Relaxed structures: Cu2ZnSnS4

In Cu2ZnSnS4, one Sn atom in 4 was replaced by Ge, In or Sb. All runs used one cell of 32 atoms, in which the atoms and the lattice relaxed.

Ge substituting for Sn in Cu2ZnSnS4 (I-4), 1 in 4, relaxed in PBE (VASP):
{"group": "I-4", "cell": {"a": 7.698, "c": 21.723}, "sites": [["Cu", "4e", 0, 0, 0.253], ["Cu", "4f", 0, 0.5, 0.0003], ["Cu", "8g", 0.2455, 0.7527, 0.1233], ["Ge", "2a", 0, 0, 0], ["S", "8g", 0.0034, 0.2417, 0.317], ["S", "8g", 0.0038, 0.7528, 0.06], ["S", "8g", 0.004, 0.738, 0.5647], ["S", "8g", 0.0045, 0.2356, 0.8138], ["Sn", "2b", 0, 0, 0.5], ["Sn", "2c", 0, 0.5, 0.25], ["Sn", "2d", 0, 0.5, 0.75], ["Zn", "8g", 0.2456, 0.7533, 0.8765]]}

In substituting for Sn in Cu2ZnSnS4 (I-4), 1 in 4, relaxed in PBE (VASP):
{"group": "I-4", "cell": {"a": 7.715, "c": 21.977}, "sites": [["Cu", "4e", 0, 0, 0.2486], ["Cu", "4f", 0, 0.5, 0.0005], ["Cu", "8g", 0.2488, 0.251, 0.375], ["In", "2a", 0, 0, 0], ["S", "8g", 0.0038, 0.2358, 0.3136], ["S", "8g", 0.0039, 0.2391, 0.8154], ["S", "8g", 0.0042, 0.7377, 0.5647], ["S", "8g", 0.0044, 0.7356, 0.0653], ["Sn", "2b", 0, 0, 0.5], ["Sn", "2c", 0, 0.5, 0.25], ["Sn", "2d", 0, 0.5, 0.75], ["Zn", "8g", 0.2462, 0.2523, 0.1241]]}

Sb substituting for Sn in Cu2ZnSnS4 (I-4), 1 in 4, relaxed in PBE (VASP):
{"group": "I-4", "cell": {"a": 7.76, "c": 21.904}, "sites": [["Cu", "4e", 0, 0, 0.2487], ["Cu", "4f", 0, 0.5, 0.5004], ["Cu", "8g", 0.2478, 0.7501, 0.1251], ["S", "8g", 0.0026, 0.2395, 0.8152], ["S", "8g", 0.0033, 0.7276, 0.0664], ["S", "8g", 0.004, 0.7393, 0.565], ["S", "8g", 0.0054, 0.2364, 0.3133], ["Sb", "2a", 0, 0, 0], ["Sn", "2b", 0, 0, 0.5], ["Sn", "2c", 0, 0.5, 0.25], ["Sn", "2d", 0, 0.5, 0.75], ["Zn", "8g", 0.2464, 0.7507, 0.3744]]}
